Monoclinic Mg4ZnCdHg2S8 from first principles

This crystal was built from MgHgS2 (I-42d) by making a 2 + 2 superlattice of Hg and Cd (001) planes, then replacing 50% of the Cd by Zn in an ordered pattern.

How was it computed?
PBEsol: plane-wave DFT (VASP), gave the structure
HSE06: hybrid DFT (VASP), at the PBEsol geometry
MACE-MPA-0: machine-learned potential, relaxed for itself

Computing times, on virtual CPUs of a shared Intel Xeon server
Method | k-points | One run
PBEsol (VASP) | 5×5×2 | not given
r2SCAN (Quantum ESPRESSO) | 5×5×2 | 12 min on 16 CPUs
v2-sregTM (VASP) | 5×5×2 | not given
M06-SX (VASP) | 3×3×1 | not given
HSE06 (VASP) | 3×3×1 | not given
MACE-MPA-0 | n/a | under 1 s on 1 CPU
One run is the wall time to compute the 16-atom cell from scratch, at fixed geometry with those k-points, plus any analysis of its bands, orbitals and charges, which differs between methods.

Spin-orbit coupling is left out of the properties listed below, though the crystal holds Hg.

What does the calculation predict?
Property | PBEsol | HSE06 | MACE-MPA-0
Band gap (eV) | 1.68 | 2.82 | n/a
Volume per atom (Å³) | 23.02 | n/a | 24.07
Bulk modulus (GPa) | 61 | n/a | 55
Shear modulus (GPa) | 19 | n/a | 19

In PBEsol the gap is direct in this ordered cell; the valence edge is mainly S p; the conduction edge is mainly S s and Hg s.

What is known of its stability?
At 0 K, PBEsol finds no imaginary vibration at the zone centre.

Where are the atoms?
Monoclinic, P2 (No. 3), with a = 5.670 Å, b = 11.455 Å, c = 5.672 Å, β = 90.0°
Mg 1b (0, 1/4, 1/2), 1c (1/2, 0.7498, 0), 1a (0, 0.0056, 0), 1d (1/2, 0.4937, 1/2)
S 2e (0.736, 0.3652, 0.250), 2e (0.750, 0.8782, 0.236), 2e (0.249, 0.1364, 0.232), 2e (0.264, 0.6201, 0.248)
Zn 1c (1/2, 0.2512, 0)
Hg 1b (0, 0.7486, 1/2), 1d (1/2, 0.0090, 1/2)
Cd 1a (0, 0.4921, 0)

Mg has 4 S at 2.44 to 2.45 Å; Zn has 4 S at 2.34 Å; Cd has 4 S at 2.52 Å.